Relaxed structures: Ta2RuCu

In Ta2RuCu, every Ta atom was replaced by Ti, Nb or Mo. Each began in the structure of Ta2RuCu, and the atoms and the lattice relaxed within its symmetry.

Ta2RuCu (Cmmm), relaxed in PBEsol (our DFT code):
{"group": "Cmmm", "cell": {"a": 5.539, "b": 7.339, "c": 2.962}, "sites": [["Cu", "2b", 0, 0.5, 0], ["Ru", "2a", 0, 0, 0], ["Ta", "4f", 0.25, 0.25, 0.5]]}

Ta2RuCu (Cmmm), relaxed in LDA (VASP):
{"group": "Cmmm", "cell": {"a": 5.502, "b": 7.309, "c": 2.94}, "sites": [["Cu", "2b", 0, 0.5, 0], ["Ru", "2a", 0, 0, 0], ["Ta", "4f", 0.25, 0.25, 0.5]]}

Ta2RuCu (Cmmm), relaxed in GAM (VASP):
{"group": "Cmmm", "cell": {"a": 5.738, "b": 7.231, "c": 3.009}, "sites": [["Cu", "2b", 0, 0.5, 0], ["Ru", "2a", 0, 0, 0], ["Ta", "4f", 0.25, 0.25, 0.5]]}

Ta2RuCu (Cmmm), relaxed in r2SCAN+D3(BJ) (our DFT code):
{"group": "Cmmm", "cell": {"a": 5.545, "b": 7.304, "c": 2.981}, "sites": [["Cu", "2b", 0, 0.5, 0], ["Ru", "2a", 0, 0, 0], ["Ta", "4f", 0.25, 0.25, 0.5]]}

Ta2RuCu (Cmmm), relaxed in HSE06 (our DFT code):
{"group": "Cmmm", "cell": {"a": 5.593, "b": 7.232, "c": 3.028}, "sites": [["Cu", "2b", 0, 0.5, 0], ["Ru", "2a", 0, 0, 0], ["Ta", "4f", 0.25, 0.25, 0.5]]}

Ti2RuCu (P4/mmm), relaxed in r2SCAN (our DFT code):
{"group": "P4/mmm", "cell": {"a": 4.318, "c": 3.075}, "sites": [["Cu", "1c", 0.5, 0.5, 0], ["Ru", "1a", 0, 0, 0], ["Ti", "2e", 0, 0.5, 0.5]]}

Ti2RuCu (P4/mmm), relaxed in PBEsol (our DFT code):
{"group": "P4/mmm", "cell": {"a": 4.292, "c": 3.05}, "sites": [["Cu", "1c", 0.5, 0.5, 0], ["Ru", "1a", 0, 0, 0], ["Ti", "2e", 0, 0.5, 0.5]]}

Ti2RuCu (P4/mmm), relaxed in GAM (VASP):
{"group": "P4/mmm", "cell": {"a": 4.355, "c": 3.106}, "sites": [["Cu", "1c", 0.5, 0.5, 0], ["Ru", "1a", 0, 0, 0], ["Ti", "2e", 0, 0.5, 0.5]]}

Ti2RuCu (P4/mmm), relaxed in r2SCAN+D3(BJ) (our DFT code):
{"group": "P4/mmm", "cell": {"a": 4.289, "c": 3.061}, "sites": [["Cu", "1c", 0.5, 0.5, 0], ["Ru", "1a", 0, 0, 0], ["Ti", "2e", 0, 0.5, 0.5]]}

Ti2RuCu (P4/mmm), relaxed in HSE06 (our DFT code):
{"group": "P4/mmm", "cell": {"a": 4.334, "c": 3.049}, "sites": [["Cu", "1c", 0.5, 0.5, 0], ["Ru", "1a", 0, 0, 0], ["Ti", "2e", 0, 0.5, 0.5]]}

Nb2RuCu (Cmmm), relaxed in PBEsol (our DFT code):
{"group": "Cmmm", "cell": {"a": 5.516, "b": 7.398, "c": 2.943}, "sites": [["Cu", "2b", 0, 0.5, 0], ["Nb", "4f", 0.25, 0.25, 0.5], ["Ru", "2a", 0, 0, 0]]}

Nb2RuCu (Cmmm), relaxed in GAM (VASP):
{"group": "Cmmm", "cell": {"a": 5.688, "b": 7.346, "c": 3.003}, "sites": [["Cu", "2b", 0, 0.5, 0], ["Nb", "4f", 0.25, 0.25, 0.5], ["Ru", "2a", 0, 0, 0]]}

Nb2RuCu (Cmmm), relaxed in r2SCAN+D3(BJ) (our DFT code):
{"group": "Cmmm", "cell": {"a": 5.524, "b": 7.354, "c": 2.972}, "sites": [["Cu", "2b", 0, 0.5, 0], ["Nb", "4f", 0.25, 0.25, 0.5], ["Ru", "2a", 0, 0, 0]]}

Nb2RuCu (Cmmm), relaxed in HSE06 (our DFT code):
{"group": "Cmmm", "cell": {"a": 5.539, "b": 7.286, "c": 3.023}, "sites": [["Cu", "2b", 0, 0.5, 0], ["Nb", "4f", 0.25, 0.25, 0.5], ["Ru", "2a", 0, 0, 0]]}

Mo2RuCu (Cmmm), relaxed in PBEsol (our DFT code):
{"group": "Cmmm", "cell": {"a": 5.317, "b": 7.71, "c": 2.703}, "sites": [["Cu", "2b", 0, 0.5, 0], ["Mo", "4f", 0.25, 0.25, 0.5], ["Ru", "2a", 0, 0, 0]]}

Mo2RuCu (Cmmm), relaxed in LDA (VASP):
{"group": "Cmmm", "cell": {"a": 5.285, "b": 7.664, "c": 2.688}, "sites": [["Cu", "2b", 0, 0.5, 0], ["Mo", "4f", 0.25, 0.25, 0.5], ["Ru", "2a", 0, 0, 0]]}

Mo2RuCu (Cmmm), relaxed in GAM (VASP):
{"group": "Cmmm", "cell": {"a": 5.399, "b": 7.79, "c": 2.734}, "sites": [["Cu", "2b", 0, 0.5, 0], ["Mo", "4f", 0.25, 0.25, 0.5], ["Ru", "2a", 0, 0, 0]]}

Mo2RuCu (Cmmm), relaxed in r2SCAN+D3(BJ) (our DFT code):
{"group": "Cmmm", "cell": {"a": 5.319, "b": 7.709, "c": 2.709}, "sites": [["Cu", "2b", 0, 0.5, 0], ["Mo", "4f", 0.25, 0.25, 0.5], ["Ru", "2a", 0, 0, 0]]}

Mo2RuCu (Cmmm), relaxed in HSE06 (our DFT code):
{"group": "Cmmm", "cell": {"a": 5.337, "b": 7.706, "c": 2.708}, "sites": [["Cu", "2b", 0, 0.5, 0], ["Mo", "4f", 0.25, 0.25, 0.5], ["Ru", "2a", 0, 0, 0]]}

Mo2RuCu (Cmmm), held on the lattice of Ta2RuCu, relaxed in r2SCAN (our DFT code):
{"group": "Cmmm", "cell": {"a": 5.572, "b": 7.331, "c": 2.997}, "sites": [["Cu", "2b", 0, 0.5, 0], ["Mo", "4f", 0.25, 0.25, 0.5], ["Ru", "2a", 0, 0, 0]]}

Mo2RuCu (Cmmm), held on the lattice of Ta2RuCu, relaxed in PBEsol (our DFT code):
{"group": "Cmmm", "cell": {"a": 5.539, "b": 7.339, "c": 2.962}, "sites": [["Cu", "2b", 0, 0.5, 0], ["Mo", "4f", 0.25, 0.25, 0.5], ["Ru", "2a", 0, 0, 0]]}

Mo2RuCu (Cmmm), held on the lattice of Ta2RuCu, relaxed in GAM (VASP):
{"group": "Cmmm", "cell": {"a": 5.737, "b": 7.231, "c": 3.009}, "sites": [["Cu", "2b", 0, 0.5, 0], ["Mo", "4f", 0.25, 0.25, 0.5], ["Ru", "2a", 0, 0, 0]]}

Mo2RuCu (Cmmm), held on the lattice of Ta2RuCu, relaxed in r2SCAN+D3(BJ) (our DFT code):
{"group": "Cmmm", "cell": {"a": 5.545, "b": 7.304, "c": 2.981}, "sites": [["Cu", "2b", 0, 0.5, 0], ["Mo", "4f", 0.25, 0.25, 0.5], ["Ru", "2a", 0, 0, 0]]}

Mo2RuCu (Cmmm), held on the lattice of Ta2RuCu, relaxed in HSE06 (our DFT code):
{"group": "Cmmm", "cell": {"a": 5.592, "b": 7.233, "c": 3.029}, "sites": [["Cu", "2b", 0, 0.5, 0], ["Mo", "4f", 0.25, 0.25, 0.5], ["Ru", "2a", 0, 0, 0]]}
